Relaxed structures: Ag2HPS4

In Ag2HPS4, a fraction x of the Ag atoms was replaced by Cu. Every composition used one cell of 8 atoms with 2 of these sites, and the atoms and the lattice relaxed.

Ag2HPS4 (P1), relaxed in PBEsol (GPAW):
8
Lattice="5.403 0.1377 0.0492 -0.3092 5.462 -0.0031 -2.5544 -2.6602 5.0639" pbc="T T T"
S 3.629 1.517 1.068
S 1.447 4.252 1.177
P 2.708 0.186 2.317
Ag -0.514 3.09 2.303
S 1.335 1.466 3.413
S -1.459 -0.741 3.701
H 0.687 0.457 4.096
Ag 2.565 2.953 5.033

Ag2HPS4 (P1), relaxed in OFR2 (VASP):
8
Lattice="5.5051 0.069 0.055 -0.3866 5.5237 0.0097 -2.5628 -2.6431 4.9957" pbc="T T T"
S 3.716 1.447 1.046
S 1.428 4.264 1.201
Ag -0.685 3.241 2.228
P 2.758 0.16 2.306
S 1.352 1.447 3.326
S -1.523 -0.679 3.69
H 0.804 0.458 4.083
Ag -2.903 2.834 4.946

CuAgHPS4 (P1), relaxed in PBEsol (GPAW):
8
Lattice="5.3293 0.1726 0.0531 -0.2682 5.3915 -0.0092 -2.5324 -2.6503 4.8634" pbc="T T T"
S 3.659 1.43 0.931
S 1.275 4.302 1.002
P 2.629 0.175 2.187
Ag -0.447 2.911 2.236
S 1.398 1.549 3.388
S -1.503 -0.863 3.562
H 0.818 0.551 4.147
Cu 2.801 -2.388 4.746

CuAgHPS4 (P1), relaxed in OFR2 (VASP):
8
Lattice="5.361 0.1593 0.0401 -0.2857 5.4719 -0.0059 -2.5515 -2.6797 4.8367" pbc="T T T"
S 3.694 1.387 0.912
S 1.262 4.36 1.022
P 2.647 0.161 2.17
Ag -0.536 2.966 2.233
S 1.414 1.578 3.329
S -1.534 -0.855 3.572
H 0.834 0.613 4.096
Cu 2.553 3.02 4.692

Cu2HPS4 (P1), relaxed in PBEsol (GPAW):
8
Lattice="4.9774 0.1651 0.039 -0.2472 5.0823 -0.0565 -2.3794 -2.5448 5.1446" pbc="T T T"
S 3.464 1.501 1.117
S 1.167 3.988 1.058
P 2.496 0.155 2.322
Cu -0.223 2.716 2.336
S 1.223 1.465 3.573
S -1.277 -0.979 3.668
H 0.453 0.43 4.1
Cu 2.574 -2.248 5.07

Cu2HPS4 (P1), relaxed in OFR2 (VASP):
8
Lattice="5.0103 0.1706 0.0446 -0.2438 5.0938 -0.0487 -2.3922 -2.5448 5.1489" pbc="T T T"
S 3.483 1.493 1.122
S 1.158 4.005 1.073
P 2.506 0.147 2.317
Cu -0.242 2.711 2.342
S 1.238 1.489 3.575
S -1.305 -0.982 3.651
H 0.545 0.468 4.166
Cu 2.588 -2.241 5.069
